Relaxed structures: TiIrO4

In TiIrO4, one Ir atom in 4 was replaced by Ga, Rh or In. All runs used one cell of 24 atoms, in which the atoms and the lattice relaxed.

Ga substituting for Ir in TiIrO4 (Cmmm), 1 in 4, relaxed in PBEsol (VASP):
{"group": "Immm", "cell": {"a": 6.428, "b": 6.453, "c": 12.138}, "sites": [["Ga", "2a", 0, 0, 0], ["Ir", "2c", 0, 0, 0.5], ["Ir", "4i", 0, 0, 0.2466], ["O", "4e", 0.1912, 0.5, 0.5], ["O", "4f", 0.1944, 0.5, 0], ["O", "8l", 0, 0.192, 0.3733], ["O", "8l", 0, 0.1981, 0.1237], ["O", "8m", 0.1946, 0.5, 0.2521], ["Ti", "4j", 0, 0.5, 0.1265], ["Ti", "4j", 0, 0.5, 0.38]]}

Rh substituting for Ir in TiIrO4 (Cmmm), 1 in 4, relaxed in PBEsol (VASP):
{"group": "Immm", "cell": {"a": 6.415, "b": 6.453, "c": 12.206}, "sites": [["Ir", "2c", 0, 0, 0.5], ["Ir", "4i", 0, 0, 0.2484], ["O", "4e", 0.1917, 0.5, 0.5], ["O", "4f", 0.1933, 0.5, 0], ["O", "8l", 0, 0.1933, 0.3742], ["O", "8l", 0, 0.1957, 0.1244], ["O", "8m", 0.1932, 0.5, 0.2507], ["Rh", "2a", 0, 0, 0], ["Ti", "4j", 0, 0.5, 0.1255], ["Ti", "4j", 0, 0.5, 0.3775]]}

In substituting for Ir in TiIrO4 (Cmmm), 1 in 4, relaxed in PBEsol (VASP):
{"group": "Immm", "cell": {"a": 6.489, "b": 6.516, "c": 12.288}, "sites": [["In", "2a", 0, 0, 0], ["Ir", "2c", 0, 0, 0.5], ["Ir", "4i", 0, 0, 0.2515], ["O", "4e", 0.1815, 0.5, 0.5], ["O", "4f", 0.1936, 0.5, 0], ["O", "8l", 0, 0.1922, 0.3752], ["O", "8l", 0, 0.2074, 0.1357], ["O", "8m", 0.1961, 0.5, 0.2533], ["Ti", "4j", 0, 0.5, 0.126], ["Ti", "4j", 0, 0.5, 0.3773]]}
